Computed properties of Mg4Zn3O7 (R-3m)

The starting structure is that of MgO (Fm-3m), with 3/7 of the Mg replaced by Zn in one ordered arrangement.

PBE: plane-wave DFT (VASP), gave the structure
MACE-MPA-0: machine-learned potential, relaxed for itself

Computing times, on virtual CPUs of a shared server
Method | k-points | One run
PBE (VASP) | 9×9×9 | 2.8 min on 4 CPUs
MACE-MPA-0 | n/a | under 1 s on 1 CPU
One run is the wall time to compute the 14-atom cell from scratch, at fixed geometry with those k-points, plus any analysis of its bands, orbitals and charges, which differs between methods.

{"space_group": "R-3m (No. 166, hexagonal axes)", "abc_angstrom": [3.031, 3.031, 52.016], "angles": [90, 90, 120], "sites": [["O", "6c", 0, 0, 0.4268], ["O", "6c", 0, 0, 0.2863], ["O", "3a", 0, 0, 0], ["O", "6c", 0, 0, 0.1423], ["Mg", "6c", 0, 0, 0.0705], ["Mg", "6c", 0, 0, 0.3568], ["Zn", "6c", 0, 0, 0.2153], ["Zn", "3b", 0, 0, 0.5]]}

Mg has 6 O at 2.12 to 2.14 Å; Zn has 6 O at 2.16 to 2.17 Å.

Method | Formation energy (eV/atom) | Bulk modulus (GPa)
PBE | −2.112 | n/a
MACE-MPA-0 | −2.233 | 162

At 0 K, MACE-MPA-0 finds no imaginary vibration in a supercell of 56 atoms.